Relaxed structures: ScTaO4

Films of ScTaO4 with (001) faces were cut to different thicknesses. Each has the bulk's composition, and bare surfaces. Indices refer to the conventional cell of the ordered crystal (P2/c). The in-plane lattice was held at the bulk's, and all atoms relaxed.

The (001) surface of ScTaO4 (P2/c), 5.2 Å film, relaxed in PBE (Quantum ESPRESSO):
12
Lattice="5.7486 0 0 0 4.8328 0 0 0 17.474" pbc="T T F"
O 2.464 0.013 6.612
O 5.296 0.025 6.655
Ta 3.898 0.823 7.537
Sc 1.015 3.812 7.519
O 4.897 2.47 8.072
O 2.103 2.131 8.25
O 3.646 0.025 9.224
O 0.852 4.52 9.402
Ta 1.85 1.334 9.936
Sc 4.734 3.178 9.954
O 0.452 2.132 10.819
O 3.285 2.144 10.862

The (001) surface of ScTaO4 (P2/c), 7.7 Å film, relaxed in PBE (Quantum ESPRESSO):
18
Lattice="5.7486 0 0 0 4.8328 0 0 0 20.0514" pbc="T T F"
O 2.385 0.028 6.623
O 5.207 0.042 6.654
Sc 0.922 3.703 7.413
Ta 3.817 0.908 7.527
O 4.928 2.484 8.098
O 2.168 2.112 8.376
O 3.56 0.019 9.185
O 0.686 4.609 9.225
Ta 1.858 1.047 10.026
Sc 4.825 3.464 10.026
O 0.686 2.319 10.826
O 3.56 2.076 10.866
O 2.168 4.816 11.675
O 4.928 4.443 11.953
Ta 3.817 1.187 12.524
Sc 0.922 3.224 12.639
O 2.385 2.067 13.428
O 5.207 2.052 13.397

The (001) surface of ScTaO4 (P2/c), 10.3 Å film, relaxed in PBE (Quantum ESPRESSO):
24
Lattice="5.7486 0 0 0 4.8328 0 0 0 22.6289" pbc="T T F"
O 5.268 0.014 6.64
O 2.442 0.071 6.606
Sc 1.009 3.755 7.446
Ta 3.893 0.879 7.523
O 5.008 2.464 8.084
O 2.253 2.152 8.383
O 3.622 0.006 9.172
O 0.757 4.628 9.245
Ta 1.897 1.157 10.023
Sc 4.812 3.33 9.958
O 0.678 2.324 10.853
O 3.511 2.057 10.961
O 2.238 4.809 11.668
O 5.07 4.541 11.776
Ta 3.852 0.875 12.606
Sc 0.936 3.535 12.67
O 4.991 2.238 13.384
O 2.127 2.027 13.456
O 3.496 4.714 14.245
O 0.74 4.402 14.545
Ta 1.855 1.154 15.105
Sc 4.739 3.111 15.183
O 0.481 2.019 15.989
O 3.307 1.961 16.023
